Computed properties of Ni2AgGe (P4/mmm)

This crystal was built from Ni2CuGe (P4/mmm) by replacing Cu by Ag.

r2SCAN: meta-GGA DFT (our DFT code), gave the structure
HSE06: hybrid DFT (our DFT code), relaxed for itself
PBEsol: plane-wave DFT (our DFT code), relaxed for itself
MACE-MPA-0: machine-learned potential, relaxed for itself

Computing times, on virtual CPUs of a shared AMD EPYC server
Method | k-points | One run
r2SCAN (our DFT code) | 10×10×11 | 41 s on 1 CPU
r2SCAN (GPAW) | 10×10×11 | not given
PBEsol (our DFT code) | 10×10×11 | 27 s on 1 CPU
r2SCAN+rVV10 (our DFT code) | 10×10×11 | 29 s on 1 CPU
HSE06 (our DFT code) | 8×8×9 | 54 s on 4 CPUs
MACE-MPA-0 | n/a | under 1 s on 1 CPU
One run is the wall time to compute the 4-atom cell from scratch, at fixed geometry with those k-points, plus any analysis of its bands, orbitals and charges, which differs between methods.

A machine-learned potential finds that this structure, once disturbed, distorts and gains at least 8 meV per atom. The properties listed below are for a state with no moment on Ni. The Fermi velocity is from interpolated bands, which at times puts it 10 to 20% too low. HSE06 tends to make a metal's bands too wide and its moments too large, so a GGA is often nearer to measurement. The density of states is a broadened average over interpolated bands, and can be 20% or more from the value at the Fermi level itself.

Tetragonal, P4/mmm (No. 123), with a = 3.985 Å, c = 3.266 Å
Ni 2e (0, 1/2, 1/2)
Ag 1a (0, 0, 0)
Ge 1c (1/2, 1/2, 0)

At 0 K, PBEsol finds no imaginary vibration at the zone centre, though N12 in the program VASP finds it unstable, with imaginary vibration at the zone centre (down to 31i cm⁻¹). In r2SCAN it is unstable against its elements.

Formation energy (eV/atom): r2SCAN gives 0.089, HSE06 gives 0.046, PBEsol gives −0.023, MACE-MPA-0 gives 0.014
Volume per atom (Å³): r2SCAN gives 12.96, HSE06 gives 13.01, PBEsol gives 12.77, MACE-MPA-0 gives 13.32
Bulk modulus (GPa): PBEsol gives 173, MACE-MPA-0 gives 146
Density of states at E_F (states/eV per atom): r2SCAN gives 0.68, HSE06 gives 0.35, PBEsol gives 0.71
Shear modulus (GPa): PBEsol gives 38, MACE-MPA-0 gives 44
Debye temperature from elasticity (K): PBEsol gives 286, MACE-MPA-0 gives 309
Highest phonon at Γ (cm⁻¹): HSE06 gives 271, PBEsol gives 262, MACE-MPA-0 gives 220
Mean Fermi velocity (10⁵ m/s): r2SCAN gives 3.3, HSE06 gives 5.6, PBEsol gives 3.2

It has no band gap in r2SCAN, and the states at the Fermi level are mainly Ni d. It has none in HSE06 either.